Relaxed structures: CdZn4Te5

One point defect at a time was put into CdZn4Te5: Zn vacancy; Te vacancy (next to 1 Cd and 3 Zn); Te interstitial. The perfect cell has 30 atoms. Its lattice was held, and the atoms relaxed.

CdZn4Te5 (I-4), relaxed in r2SCAN:
{"group": "I-4", "cell": {"a": 9.797, "c": 6.206}, "sites": [["Cd", "2d", 0, 0.5, 0.75], ["Te", "2b", 0, 0, 0.5], ["Te", "8g", 0.1057, 0.7086, 0.0152], ["Zn", "8g", 0.0995, 0.1963, 0.2495]]}

A neutral Zn vacancy in CdZn4Te5 (I-4), 30-atom cell, relaxed in r2SCAN:
29
Lattice="-9.797 0 0 0 -9.797 0 4.8985 4.8985 9.3089" pbc="T T T"
Te -4.918 -4.98 0.051
Te -2.858 -1.019 0.097
Te -6.923 -8.655 0.179
Zn -3.945 -3.012 1.5
Zn -7.853 -0.931 1.491
Zn -1.964 -8.789 1.608
Cd 0.058 -4.944 1.617
Te -3.956 -7.68 2.92
Te -5.939 -2.045 3.005
Te -7.635 -6.008 3.127
Te 0.006 0.009 3.112
Te -2.047 -3.869 3.192
Zn -2.992 -5.927 4.615
Zn -6.865 -3.979 4.609
Cd -4.863 0.058 4.591
Zn 0.988 1.996 4.633
Zn -0.975 -1.925 4.662
Te 1.032 -2.865 6.124
Te -1.038 2.858 6.126
Te -4.9 -4.903 6.196
Te -2.868 -1.034 6.299
Te 2.859 1.034 6.284
Cd -0.077 -4.867 7.817
Zn -3.884 -3.02 7.799
Zn 1.894 -0.946 7.784
Zn -1.87 0.944 7.79
Zn 3.924 2.969 7.763
Te 3.867 -2.045 9.216
Te -3.86 2.022 9.221

A neutral Zn vacancy in CdZn4Te5 (I-4), 30-atom cell, relaxed in PBEsol:
29
Lattice="-9.7152 0 0 0 -9.7152 0 4.8576 4.8576 9.2298" pbc="T T T"
Te -4.9 -4.988 0.086
Te -2.846 -1.013 0.093
Te -6.841 -8.536 0.214
Zn -3.917 -3 1.479
Zn -7.783 -0.907 1.478
Zn -1.968 -8.714 1.597
Cd 0.072 -4.904 1.609
Te -3.978 -7.599 2.862
Te -5.886 -2.025 2.982
Te -7.52 -5.977 3.06
Te -0.002 0.016 3.083
Te -2.027 -3.845 3.16
Cd -4.82 0.068 4.549
Zn -2.973 -5.894 4.566
Zn -6.805 -3.955 4.565
Zn -0.968 -1.911 4.621
Zn 0.989 1.991 4.58
Te -4.852 -4.86 6.147
Te 1.024 -2.851 6.072
Te -1.026 2.836 6.071
Te -2.847 -1.018 6.244
Te 2.832 1.021 6.23
Zn -3.84 -2.991 7.741
Zn 1.869 -0.941 7.725
Zn -1.841 0.938 7.732
Zn 3.891 2.944 7.696
Cd -0.093 -4.824 7.756
Te 3.836 -2.026 9.145
Te -3.822 2.01 9.149

A neutral Te vacancy (next to 1 Cd and 3 Zn) in CdZn4Te5 (I-4), 30-atom cell, relaxed in r2SCAN:
29
Lattice="-9.797 0 0 0 -9.797 0 4.8985 4.8985 9.3089" pbc="T T T"
Te -0.896 -6.663 0.071
Te -4.883 -4.994 0.087
Te -7.074 -9.016 0.204
Te -2.855 -0.985 0.182
Cd 0.483 -3.877 1.26
Zn -8.147 -1.487 1.489
Zn -1.825 -8.669 1.557
Zn -6.012 -6.968 1.614
Zn -3.902 -3.01 1.661
Te -3.884 -7.767 3.006
Te -5.961 -2.084 3.031
Te -7.87 -5.871 3.114
Te -1.929 -3.917 3.146
Te -0.019 -0.038 3.124
Zn -2.969 -5.871 4.604
Zn -6.822 -3.997 4.647
Cd -4.898 -0.02 4.636
Zn 0.964 1.949 4.578
Zn -1.017 -1.967 4.668
Te -1.032 2.866 6.131
Te -4.866 -4.889 6.244
Te 1.04 -2.877 6.15
Te -2.908 -1.117 6.342
Te 2.814 0.993 6.284
Zn -1.511 0.722 7.487
Zn 3.504 3.158 7.51
Cd -0.046 -4.863 7.842
Zn 1.994 -1.059 7.842
Zn -3.982 -2.997 7.945

A neutral Te vacancy (next to 1 Cd and 3 Zn) in CdZn4Te5 (I-4), 30-atom cell, relaxed in PBEsol:
29
Lattice="-9.7152 0 0 0 -9.7152 0 4.8576 4.8576 9.2298" pbc="T T T"
Te -0.874 -6.577 0.087
Te -4.839 -4.956 0.097
Te -7.015 -8.953 0.205
Te -2.833 -0.966 0.194
Cd 0.463 -3.867 1.215
Zn -8.085 -1.486 1.455
Zn -1.805 -8.586 1.551
Zn -5.965 -6.913 1.601
Zn -3.87 -2.982 1.652
Te -3.854 -7.702 2.986
Te -5.925 -2.066 3
Te -7.824 -5.813 3.071
Te -1.896 -3.892 3.106
Te -0.007 -0.044 3.087
Zn 0.959 1.932 4.536
Zn -2.943 -5.818 4.571
Zn -6.77 -3.969 4.609
Zn -1.005 -1.951 4.626
Cd -4.864 -0.023 4.596
Te 1.032 -2.853 6.102
Te -1.017 2.846 6.076
Te -4.824 -4.839 6.192
Te 2.79 0.982 6.229
Te -2.889 -1.113 6.28
Zn -1.516 0.721 7.438
Zn 3.496 3.123 7.469
Cd -0.041 -4.827 7.774
Zn 1.977 -1.045 7.779
Zn -3.946 -2.967 7.879

A neutral Te interstitial in CdZn4Te5 (I-4), 30-atom cell, relaxed in r2SCAN:
31
Lattice="-9.797 0 0 0 -9.797 0 4.8985 4.8985 9.3089" pbc="T T T"
Te -4.868 -4.687 0.011
Te -2.658 -1.12 0.096
Te -7.731 -7.801 0.457
Te -5.955 -0.006 0.534
Zn -1.88 -8.833 1.498
Zn -5.857 -6.409 1.689
Cd -0.008 -5.09 1.656
Zn -3.838 -2.91 1.653
Zn -7.791 -1.464 1.692
Te -3.865 -7.68 2.922
Te 0.117 -0.081 2.991
Te -1.989 -3.898 3.232
Te -5.842 -2.282 3.292
Te -7.742 -5.813 3.464
Cd -4.921 0.07 4.517
Zn -2.951 -5.906 4.627
Zn -0.914 -1.912 4.577
Zn 1.064 1.813 4.577
Zn -6.762 -3.978 5.037
Te -1.003 2.708 5.963
Te -2.831 -0.953 6.112
Te 0.997 -2.786 6.199
Te 2.902 1.013 6.287
Te -4.755 -5.011 6.362
Cd 0.298 -5.158 7.444
Zn -4.059 -2.769 7.508
Zn -1.899 0.937 7.694
Zn 1.831 -0.867 7.789
Zn 4.074 2.815 7.837
Te 3.717 -2.005 9.147
Te -3.827 1.753 9.255

A neutral Te interstitial in CdZn4Te5 (I-4), 30-atom cell, relaxed in PBEsol:
31
Lattice="-9.7152 0 0 0 -9.7152 0 4.8576 4.8576 9.2298" pbc="T T T"
Te -4.833 -4.65 0.015
Te -2.657 -1.101 0.086
Te -7.726 -7.763 0.509
Te -5.84 0.021 0.572
Zn -1.87 -8.757 1.49
Cd 0 -5.045 1.637
Zn -3.816 -2.875 1.638
Zn -5.823 -6.37 1.663
Zn -7.711 -1.435 1.66
Te -3.841 -7.625 2.893
Te 0.118 -0.078 2.95
Te -1.972 -3.867 3.193
Te -5.798 -2.262 3.268
Te -7.678 -5.755 3.435
Zn -0.899 -1.897 4.523
Cd -4.872 0.061 4.488
Zn 1.058 1.797 4.526
Zn -2.929 -5.86 4.576
Zn -6.702 -3.945 5.014
Te -0.996 2.682 5.902
Te 0.989 -2.756 6.145
Te -2.796 -0.953 6.06
Te 2.879 1.003 6.228
Te -4.709 -4.979 6.309
Cd 0.261 -5.102 7.372
Zn -4.001 -2.761 7.448
Zn -1.881 0.929 7.625
Zn 1.816 -0.854 7.727
Zn 4.031 2.788 7.769
Te 3.698 -1.993 9.068
Te -3.792 1.744 9.174
